Relaxed structures: GeSi3O8

In GeSi3O8, every Si atom was replaced by Ti, Sn or Hf. Each began in the structure of GeSi3O8, and the atoms and the lattice relaxed within its symmetry.

GeTi3O8 (Pmmm), relaxed in PBEsol (VASP):
{"group": "Pmmm", "cell": {"a": 2.919, "b": 6.452, "c": 6.467}, "sites": [["Ge", "1a", 0, 0, 0], ["O", "2m", 0, 0.3006, 0], ["O", "2n", 0, 0.1952, 0.5], ["O", "2s", 0.5, 0, 0.1909], ["O", "2t", 0.5, 0.5, 0.3042], ["Ti", "1d", 0.5, 0, 0.5], ["Ti", "1f", 0.5, 0.5, 0], ["Ti", "1g", 0, 0.5, 0.5]]}

GeHf3O8 (Pmmm), relaxed in PBEsol (VASP):
{"group": "Pmmm", "cell": {"a": 3.13, "b": 6.663, "c": 6.733}, "sites": [["Ge", "1a", 0, 0, 0], ["Hf", "1d", 0.5, 0, 0.5], ["Hf", "1f", 0.5, 0.5, 0], ["Hf", "1g", 0, 0.5, 0.5], ["O", "2m", 0, 0.2926, 0], ["O", "2n", 0, 0.1948, 0.5], ["O", "2s", 0.5, 0, 0.1843], ["O", "2t", 0.5, 0.5, 0.3036]]}
